Relaxed structures: Sc5Pt4Zn

In Sc5Pt4Zn, one Pt atom in 16 (next to 5 Pt, 8 Sc and 1 Zn) was replaced by Co, Pd or Au. All runs used one cell of 40 atoms, in which the atoms and the lattice relaxed.

Co substituting for Pt (next to 5 Pt, 8 Sc and 1 Zn) in Sc5Pt4Zn (P4/mmm), 1 in 16, spin-polarized, relaxed in r2SCAN:
{"group": "I4mm", "cell": {"a": 6.677, "c": 31.854}, "sites": [["Co", "2a", 0, 0, 0.3996], ["Pt", "2a", 0, 0, 0.1014], ["Pt", "2a", 0, 0, 0.2016], ["Pt", "2a", 0, 0, 0.3008], ["Pt", "2a", 0, 0, 0.6019], ["Pt", "2a", 0, 0, 0.7014], ["Pt", "2a", 0, 0, 0.7999], ["Pt", "2a", 0, 0, 0.8996], ["Pt", "4b", 0, 0.5, 0.1002], ["Pt", "4b", 0, 0.5, 0.1999], ["Pt", "4b", 0, 0.5, 0.2985], ["Pt", "4b", 0, 0.5, 0.3985], ["Sc", "8c", 0.2486, 0.2486, 0.3493], ["Sc", "8c", 0.2491, 0.2491, 0.4477], ["Sc", "8c", 0.2493, 0.2493, 0.5521], ["Sc", "8c", 0.2496, 0.2496, 0.1511], ["Sc", "8c", 0.2498, 0.2498, 0.2501], ["Zn", "2a", 0, 0, 0.4974], ["Zn", "2a", 0, 0, 0.9999], ["Zn", "4b", 0, 0.5, 0.0006]]}

Co substituting for Pt (next to 5 Pt, 8 Sc and 1 Zn) in Sc5Pt4Zn (P4/mmm), 1 in 16, spin-polarized, relaxed in PBEsol:
{"group": "I4mm", "cell": {"a": 6.634, "c": 31.42}, "sites": [["Co", "2a", 0, 0, 0.3976], ["Pt", "2a", 0, 0, 0.1022], ["Pt", "2a", 0, 0, 0.2017], ["Pt", "2a", 0, 0, 0.3003], ["Pt", "2a", 0, 0, 0.6007], ["Pt", "2a", 0, 0, 0.7011], ["Pt", "2a", 0, 0, 0.8004], ["Pt", "2a", 0, 0, 0.8994], ["Pt", "4b", 0, 0.5, 0.1006], ["Pt", "4b", 0, 0.5, 0.2005], ["Pt", "4b", 0, 0.5, 0.2993], ["Pt", "4b", 0, 0.5, 0.399], ["Sc", "8c", 0.2449, 0.2449, 0.4474], ["Sc", "8c", 0.2466, 0.2466, 0.3499], ["Sc", "8c", 0.2489, 0.2489, 0.0516], ["Sc", "8c", 0.2496, 0.2496, 0.7505], ["Sc", "8c", 0.2498, 0.2498, 0.651], ["Zn", "2a", 0, 0, 0.4997], ["Zn", "2a", 0, 0, 0.9973], ["Zn", "4b", 0, 0.5, 0.4997]]}

Pd substituting for Pt (next to 5 Pt, 8 Sc and 1 Zn) in Sc5Pt4Zn (P4/mmm), 1 in 16, relaxed in r2SCAN:
{"group": "I4mm", "cell": {"a": 6.704, "c": 31.73}, "sites": [["Pd", "2a", 0, 0, 0.3998], ["Pt", "2a", 0, 0, 0.0999], ["Pt", "2a", 0, 0, 0.2003], ["Pt", "2a", 0, 0, 0.2997], ["Pt", "2a", 0, 0, 0.6015], ["Pt", "2a", 0, 0, 0.7009], ["Pt", "2a", 0, 0, 0.7991], ["Pt", "2a", 0, 0, 0.8984], ["Pt", "4b", 0, 0.5, 0.1012], ["Pt", "4b", 0, 0.5, 0.2008], ["Pt", "4b", 0, 0.5, 0.299], ["Pt", "4b", 0, 0.5, 0.3989], ["Sc", "8c", 0.2474, 0.2474, 0.9481], ["Sc", "8c", 0.2487, 0.2487, 0.5521], ["Sc", "8c", 0.2497, 0.2497, 0.2499], ["Sc", "8c", 0.2497, 0.2497, 0.151], ["Sc", "8c", 0.2498, 0.2498, 0.8489], ["Zn", "2a", 0, 0, 0.0016], ["Zn", "2a", 0, 0, 0.4981], ["Zn", "4b", 0, 0.5, 0.0003]]}

Pd substituting for Pt (next to 5 Pt, 8 Sc and 1 Zn) in Sc5Pt4Zn (P4/mmm), 1 in 16, relaxed in PBEsol:
{"group": "I4mm", "cell": {"a": 6.659, "c": 31.394}, "sites": [["Pd", "2a", 0, 0, 0.3993], ["Pt", "2a", 0, 0, 0.1002], ["Pt", "2a", 0, 0, 0.2004], ["Pt", "2a", 0, 0, 0.2995], ["Pt", "2a", 0, 0, 0.6016], ["Pt", "2a", 0, 0, 0.7008], ["Pt", "2a", 0, 0, 0.7991], ["Pt", "2a", 0, 0, 0.8982], ["Pt", "4b", 0, 0.5, 0.1013], ["Pt", "4b", 0, 0.5, 0.2008], ["Pt", "4b", 0, 0.5, 0.2992], ["Pt", "4b", 0, 0.5, 0.399], ["Sc", "8c", 0.2477, 0.2477, 0.9483], ["Sc", "8c", 0.2488, 0.2488, 0.5519], ["Sc", "8c", 0.2497, 0.2497, 0.1509], ["Sc", "8c", 0.2497, 0.2497, 0.25], ["Sc", "8c", 0.2499, 0.2499, 0.849], ["Zn", "2a", 0, 0, 0.0015], ["Zn", "2a", 0, 0, 0.4983], ["Zn", "4b", 0, 0.5, 0.0002]]}

Au substituting for Pt (next to 5 Pt, 8 Sc and 1 Zn) in Sc5Pt4Zn (P4/mmm), 1 in 16, relaxed in r2SCAN:
{"group": "I4mm", "cell": {"a": 6.717, "c": 31.724}, "sites": [["Au", "2a", 0, 0, 0.4005], ["Pt", "2a", 0, 0, 0.0995], ["Pt", "2a", 0, 0, 0.1998], ["Pt", "2a", 0, 0, 0.2989], ["Pt", "2a", 0, 0, 0.6004], ["Pt", "2a", 0, 0, 0.7002], ["Pt", "2a", 0, 0, 0.7985], ["Pt", "2a", 0, 0, 0.8993], ["Pt", "4b", 0, 0.5, 0.1018], ["Pt", "4b", 0, 0.5, 0.2009], ["Pt", "4b", 0, 0.5, 0.2991], ["Pt", "4b", 0, 0.5, 0.3983], ["Sc", "8c", 0.2453, 0.2453, 0.9487], ["Sc", "8c", 0.248, 0.248, 0.8485], ["Sc", "8c", 0.2492, 0.2492, 0.5522], ["Sc", "8c", 0.2495, 0.2495, 0.2496], ["Sc", "8c", 0.2498, 0.2498, 0.1508], ["Zn", "2a", 0, 0, 0.0024], ["Zn", "2a", 0, 0, 0.4999], ["Zn", "4b", 0, 0.5, 0.0005]]}

Au substituting for Pt (next to 5 Pt, 8 Sc and 1 Zn) in Sc5Pt4Zn (P4/mmm), 1 in 16, relaxed in PBEsol:
{"group": "I4mm", "cell": {"a": 6.673, "c": 31.381}, "sites": [["Au", "2a", 0, 0, 0.4001], ["Pt", "2a", 0, 0, 0.1001], ["Pt", "2a", 0, 0, 0.2], ["Pt", "2a", 0, 0, 0.299], ["Pt", "2a", 0, 0, 0.6009], ["Pt", "2a", 0, 0, 0.7004], ["Pt", "2a", 0, 0, 0.7985], ["Pt", "2a", 0, 0, 0.8988], ["Pt", "4b", 0, 0.5, 0.1016], ["Pt", "4b", 0, 0.5, 0.2008], ["Pt", "4b", 0, 0.5, 0.299], ["Pt", "4b", 0, 0.5, 0.3985], ["Sc", "8c", 0.2453, 0.2453, 0.9489], ["Sc", "8c", 0.248, 0.248, 0.8485], ["Sc", "8c", 0.2491, 0.2491, 0.552], ["Sc", "8c", 0.2495, 0.2495, 0.2496], ["Sc", "8c", 0.2498, 0.2498, 0.1508], ["Zn", "2a", 0, 0, 0.0024], ["Zn", "2a", 0, 0, 0.4998], ["Zn", "4b", 0, 0.5, 0.0005]]}
